Relaxed structures: Mo3Al

One point defect at a time was put into Mo3Al: Mo-on-Al antisite; Mo vacancy; H interstitial. The perfect cell has 32 atoms. Its lattice was held, and the atoms relaxed.

A neutral Mo-on-Al antisite in Mo3Al (Pm-3n), 32-atom cell, relaxed in PBE (VASP):
{"group": "Im-3", "cell": {"a": 9.938}, "sites": [["Al", "6b", 0, 0, 0.5], ["Al", "8c", 0.25, 0.25, 0.25], ["Mo", "2a", 0, 0, 0], ["Mo", "24g", 0, 0.1252, 0.2512], ["Mo", "24g", 0, 0.3747, 0.248]]}

A neutral H interstitial in Mo3Al (Pm-3n), 32-atom cell, relaxed in PBE (VASP):
{"group": "R3", "cell": {"a": 14.055, "c": 8.607}, "sites": [["Al", "3a", 0, 0, 0.5024], ["Al", "3a", 0, 0, 0.9931], ["Al", "9b", 0.0004, 0.5001, 0.4994], ["Al", "9b", 0.1669, 0.334, 0.3334], ["H", "3a", 0, 0, 0.223], ["Mo", "9b", 0.0001, 0.6252, 0.7498], ["Mo", "9b", 0.0003, 0.8715, 0.2502], ["Mo", "9b", 0.0417, 0.3333, 0.583], ["Mo", "9b", 0.0418, 0.8332, 0.5834], ["Mo", "9b", 0.0421, 0.2097, 0.0825], ["Mo", "9b", 0.1255, 0, 0.7491], ["Mo", "9b", 0.166, 0.4574, 0.0833], ["Mo", "9b", 0.1667, 0.7085, 0.5825]]}
